Relaxed structures: ZrO2

The amount of Y in strained ZrO2 was varied, by putting it in place of one Zr atom in cells of 24 and 12 atoms. In each cell the atoms and the lattice normal to the strained plane relaxed.

ZrO2 (Ccce), under +1.5% of biaxial strain in the (110) plane, relaxed in PBE (GPAW):
{"group": "Ccce", "origin": 2, "cell": {"a": 5.069, "b": 5.2, "c": 5.359}, "sites": [["O", "8h", 0.25, 0, 0.4357], ["Zr", "4b", 0, 0.25, 0.75]]}

Y substituting for Zr in ZrO2 (Ccce), under +1.5% of biaxial strain in the (110) plane, 12.5% Y, spin-polarized, relaxed in PBE (GPAW):
{"group": "F222", "cell": {"a": 10.25, "b": 10.4, "c": 10.719}, "sites": [["O", "16k", 0.1138, 0.1128, 0.6552], ["O", "16k", 0.1241, 0.1238, 0.1575], ["O", "16k", 0.1273, 0.1282, 0.4081], ["O", "16k", 0.1339, 0.136, 0.8949], ["Y", "4a", 0, 0, 0], ["Zr", "4b", 0, 0, 0.5], ["Zr", "8h", 0.25, 0.25, 0.0011], ["Zr", "8i", 0.25, 0.0013, 0.75], ["Zr", "8j", 0.0024, 0.25, 0.75]]}

Y substituting for Zr in ZrO2 (Ccce), under +1.5% of biaxial strain in the (110) plane, 25% Y, relaxed in PBE (GPAW):
{"group": "I-42m", "cell": {"a": 5.2, "c": 10.719}, "sites": [["O", "8i", 0.2312, 0.2312, 0.6017], ["O", "8i", 0.2364, 0.2364, 0.8423], ["Y", "2a", 0, 0, 0], ["Zr", "2b", 0, 0, 0.5], ["Zr", "4d", 0, 0.5, 0.25]]}
